Crystal record: CsLiCdS2 (P3m1)

The starting structure is a calculated one, made by putting other elements into a structure from the Materials Project or the Crystallography Open Database and relaxing it with the learned potential PET-OMat.

r2SCAN: meta-GGA DFT (VASP), gave the structure
HSE06: hybrid DFT (Quantum ESPRESSO), at the r2SCAN geometry

Computing times, on virtual CPUs of a shared Intel Xeon server
Method | k-points | One run
r2SCAN (VASP) | 7×7×3 | not given
rSCAN (Quantum ESPRESSO) | 7×7×3 | 4 min on 1 CPU
MS1 (VASP) | 7×7×3 | not given
HSE06 (Quantum ESPRESSO) | 4×4×2 | 2.3 min on 6 CPUs
TPSSh (VASP) | 4×4×2 | not given
One run is the wall time to compute the 5-atom cell from scratch, at fixed geometry with those k-points, plus any analysis of its bands, orbitals and charges, which differs between methods. Semilocal runs correct the energies, forces and stresses of TPSSh (VASP) for a coarse k-mesh, and a single run's time leaves them out.

The formation energy's elemental references include the S8 molecule. A mobility here is the drift mobility that phonons alone allow, with no impurities, defects or alloy disorder; a Hall mobility can be 0.6 to 2 times that. It is from the Boltzmann equation at the r2SCAN geometry, with bands fitted to a separate HSE06 run and spin–orbit coupling added. The phonons and couplings are PBEsol's, as the program for them takes no meta-GGA. The phonons are adjusted to match the speeds of sound and zone-centre vibrations of r2SCAN (VASP), and PBEsol's permittivity is lowered by a rule tuned to measured ones. In tests with r2SCAN the mobility was 0.7 to 1.2 times the highest measured one for the purest crystals (Si, Ge, GaAs and InP). Across 33 crystals this ratio was typically 1.3, as it was with PBEsol, and between 0.8 and 5 in four cases out of five. A change of under about 10% can be numerical.

{"space_group": "P3m1 (No. 156)", "abc_angstrom": [4.25, 4.25, 8.403], "angles": [90, 90, 120], "sites": [["Li", "1b", 0.3333, 0.6667, 0.3543], ["S", "1b", 0.3333, 0.6667, 0.6892], ["S", "1c", 0.6667, 0.3333, 0.2881], ["Cd", "1c", 0.6667, 0.3333, 0.5858], ["Cs", "1a", 0, 0, 0.9991]]}

At 0 K, r2SCAN finds no imaginary vibration at the zone centre.

Band gap (eV): r2SCAN gives 2.07, HSE06 gives 2.49
Formation energy (eV/atom): r2SCAN gives −1.212
Volume per atom (Å³): r2SCAN gives 26.28
Electron mobility at 300 K (mean over directions), in cm²/(V s): r2SCAN gives 117

In r2SCAN the gap is direct; the valence edge is mainly S p; the conduction edge is mainly Cd s and S s. LDA in the program GPAW disagrees on the volume per atom, giving 24.20 Å³. Local-orbital PBEsol+D3(BJ) in the program PySCF disagrees on the band gap, giving 1.39 eV.